Relaxed structures: Ag

Films of Ag with (001) faces were cut to different thicknesses. Each has the bulk's composition, and bare surfaces. The in-plane lattice was held at the bulk's, and all atoms relaxed.

The (001) surface of Ag (Fm-3m), 16.2 Å film, relaxed in PBEsol (VASP):
8
Lattice="2.8656 0 0 0 2.8656 0 0 0 27.1841" pbc="T T F"
Ag 1.433 1.433 6.536
Ag 0 0 8.52
Ag 1.433 1.433 10.549
Ag 0 0 12.58
Ag 1.433 1.433 14.604
Ag 0 0 16.635
Ag 1.433 1.433 18.664
Ag 0 0 20.648
